Relaxed structures: InSb

In InSb, one In atom in 12 (site 2 of 2) was replaced by Ag, Te or Bi. All runs used one cell of 24 atoms, in which the atoms and the lattice relaxed.

Ag substituting for In (site 2 of 2) in InSb (Cmcm), 1 in 12, relaxed in PBEsol:
24
Lattice="5.9854 0 0 0 -6.1005 -0.0155 -2.9927 3.0049 -17.6693" pbc="T T T"
Sb 2.993 -2.73 -16.369
Sb 0 0.311 -16.236
In 0 -2.721 -16.059
In 2.993 0.338 -16.147
Sb 0 -3.4 -13.185
In 2.993 -3.406 -13.207
Sb 2.993 -0.336 -13.233
In 0 -0.358 -13.027
In 2.993 0.493 -10.355
Sb 2.993 -2.553 -10.195
In 0 -2.453 -10.243
Sb 0 0.633 -10.035
Sb 2.993 -3.654 -7.485
Sb 0 -0.78 -7.469
Ag 0 -3.784 -7.367
In 2.993 -0.591 -7.294
In 0 0.483 -4.675
Sb 0 -2.642 -4.614
In 2.993 -2.7 -4.474
Sb 2.993 0.323 -4.422
In 0 -3.419 -1.728
Sb 0 -0.36 -1.488
In 2.993 -0.405 -1.544
Sb 2.993 -3.438 -1.364

Ag substituting for In (site 2 of 2) in InSb (Cmcm), 1 in 12, relaxed in r2SCAN (doubtful: this method may have relaxed the cell to another structure than the given one):
24
Lattice="6.0626 0 0 0 -6.0883 -0.0336 -3.0313 2.9484 -18.4485" pbc="T T T"
Sb 3.031 -3.073 -17.082
Sb 0 -0.039 -17.038
In 3.031 -0.029 -16.851
In 0 -3.084 -16.767
Sb 0 -3.242 -13.782
In 3.031 -3.246 -13.787
Sb 3.031 -0.192 -13.838
In 0 -0.214 -13.736
In 3.031 0.154 -10.875
In 0 -2.873 -10.712
Sb 3.031 -2.89 -10.643
Sb 0 0.19 -10.609
Sb 3.031 -3.405 -7.841
Sb 0 -0.462 -7.832
Ag 0 -3.441 -7.66
In 3.031 -0.346 -7.588
In 0 0.258 -4.781
In 3.031 -2.871 -4.699
Sb 0 -2.829 -4.745
Sb 3.031 0.159 -4.626
In 0 -3.053 -1.79
In 3.031 -0.049 -1.643
Sb 3.031 -3.088 -1.425
Sb 0 -0.016 -1.437

Te substituting for In (site 2 of 2) in InSb (Cmcm), 1 in 12, relaxed in PBEsol (doubtful: the cells may differ in a second way, such as a distortion that only some of them made, so their differences needn't come from the stated change):
24
Lattice="6.007 0 0 0 -6.1743 -0.1414 -3.0035 2.6646 -17.8038" pbc="T T T"
Sb 3.004 -3.039 -16.643
Sb 0 0.025 -16.519
In 0 -3.062 -16.383
In 3.004 0.042 -16.277
In 3.004 -3.861 -13.629
Sb 0 -3.897 -13.509
In 0 -0.815 -13.514
Sb 3.004 -0.773 -13.393
In 0 -2.871 -10.656
In 3.004 0.249 -10.599
Sb 3.004 -2.877 -10.519
Sb 0 0.172 -10.347
Sb 3.004 -3.38 -7.638
Te 0 -3.237 -7.595
Sb 0 -0.219 -7.496
In 3.004 -0.293 -7.273
In 3.004 -2.817 -4.402
Sb 3.004 0.262 -4.365
Sb 0 -2.748 -4.343
In 0 0.361 -4.295
In 0 -3.902 -1.547
In 3.004 -0.745 -1.541
Sb 3.004 -3.844 -1.422
Sb 0 -0.848 -1.437

Bi substituting for In (site 2 of 2) in InSb (Cmcm), 1 in 12, relaxed in PBEsol (doubtful: the cells may differ in a second way, such as a distortion that only some of them made, so their differences needn't come from the stated change):
24
Lattice="6.0506 0 0 0 -6.1571 -0.0028 -3.0253 3.0603 -17.8954" pbc="T T T"
Sb 3.025 -2.609 -16.557
Sb 0 0.435 -16.574
In 0 -2.646 -16.344
In 3.025 0.476 -16.271
Sb 0 -3.618 -13.49
In 3.025 -3.624 -13.477
In 0 -0.545 -13.542
Sb 3.025 -0.538 -13.448
In 0 -2.645 -10.674
In 3.025 0.402 -10.603
Sb 0 0.407 -10.455
Sb 3.025 -2.676 -10.436
Sb 3.025 -3.171 -7.573
Sb 0 -0.055 -7.603
Bi 0 -3.15 -7.339
In 3.025 -0.115 -7.319
Sb 0 -2.686 -4.353
In 3.025 -2.697 -4.354
Sb 3.025 0.369 -4.395
In 0 0.407 -4.258
In 3.025 -0.656 -1.542
In 0 -3.773 -1.424
Sb 3.025 -3.749 -1.392
Sb 0 -0.704 -1.357

Bi substituting for In (site 2 of 2) in InSb (Cmcm), 1 in 12, relaxed in r2SCAN (doubtful: this method may have relaxed the cell to another structure than the given one):
24
Lattice="6.1073 0 0 0 -6.1835 -0.0351 -3.0537 2.98 -18.4945" pbc="T T T"
Sb 3.054 -2.713 -17.206
Sb 0 0.329 -17.163
In 0 -2.783 -16.899
In 3.054 0.366 -16.849
In 3.054 -3.402 -14.052
Sb 0 -3.427 -13.959
In 0 -0.349 -14.047
Sb 3.054 -0.312 -13.944
In 0 -2.961 -11.032
In 3.054 0.126 -11.02
Sb 3.054 -2.968 -10.729
Sb 0 0.118 -10.746
Sb 3.054 -3.143 -7.87
Sb 0 -0.039 -7.894
Bi 0 -3.154 -7.579
In 3.054 -0.071 -7.512
Sb 0 -2.913 -4.573
Sb 3.054 0.177 -4.555
In 3.054 -2.903 -4.438
In 0 0.194 -4.356
In 3.054 -0.55 -1.61
In 0 -3.724 -1.536
Sb 3.054 -3.682 -1.404
Sb 0 -0.657 -1.384
